Relaxed structures: La2MnAlO6

In La2MnAlO6, every La atom was replaced by Y or Gd. Each began in the structure of La2MnAlO6, and the atoms and the lattice relaxed within its symmetry.

Y2MnAlO6 (R-3), held on the lattice of La2MnAlO6, spin-polarized, relaxed in PBE (VASP):
{"group": "R-3", "cell": {"a": 5.52, "c": 13.329}, "sites": [["Al", "3a", 0, 0, 0], ["Mn", "3b", 0, 0, 0.5], ["O", "18f", 0.0196, 0.602, 0.7526], ["Y", "6c", 0, 0, 0.233]]}
